Relaxed structures: NaLi6Sc

In NaLi6Sc, one Li atom in 24 (next to 4 Li, 1 Na and 3 Sc) was replaced by Zn or Ga. All runs used one cell of 32 atoms, in which the atoms and the lattice relaxed.

Zn substituting for Li (next to 4 Li, 1 Na and 3 Sc) in NaLi6Sc (R-3m), 1 in 24, relaxed in PBEsol (GPAW):
{"group": "R3m", "cell": {"a": 9.899, "c": 24.706}, "sites": [["Li", "3a", 0, 0, 0.1194], ["Li", "3a", 0, 0, 0.2387], ["Li", "3a", 0, 0, 0.3722], ["Li", "3a", 0, 0, 0.6192], ["Li", "3a", 0, 0, 0.7525], ["Li", "9b", 0.1677, 0.3354, 0.2131], ["Li", "9b", 0.1692, 0.3385, 0.0953], ["Li", "9b", 0.17, 0.34, 0.4582], ["Li", "9b", 0.1749, 0.3498, 0.5736], ["Li", "9b", 0.1774, 0.3547, 0.9638], ["Li", "9b", 0.1798, 0.3596, 0.7102], ["Na", "3a", 0, 0, 0.9764], ["Na", "9b", 0.1749, 0.3499, 0.3374], ["Sc", "3a", 0, 0, 0.4971], ["Sc", "9b", 0.0178, 0.5089, 0.5043], ["Zn", "3a", 0, 0, 0.8566]]}

Ga substituting for Li (next to 4 Li, 1 Na and 3 Sc) in NaLi6Sc (R-3m), 1 in 24, relaxed in PBEsol (GPAW):
{"group": "R3m", "cell": {"a": 9.899, "c": 24.709}, "sites": [["Ga", "3a", 0, 0, 0.3578], ["Li", "3a", 0, 0, 0.1181], ["Li", "3a", 0, 0, 0.2512], ["Li", "3a", 0, 0, 0.6194], ["Li", "3a", 0, 0, 0.7386], ["Li", "3a", 0, 0, 0.8712], ["Li", "9b", 0.1687, 0.3374, 0.7126], ["Li", "9b", 0.1693, 0.3386, 0.5952], ["Li", "9b", 0.1708, 0.3415, 0.9585], ["Li", "9b", 0.1763, 0.3526, 0.0736], ["Li", "9b", 0.1774, 0.3548, 0.4637], ["Li", "9b", 0.179, 0.3579, 0.2108], ["Na", "3a", 0, 0, 0.4792], ["Na", "9b", 0.1753, 0.3507, 0.8371], ["Sc", "3a", 0, 0, 0.9962], ["Sc", "9b", 0.0173, 0.5087, 0.0046]]}
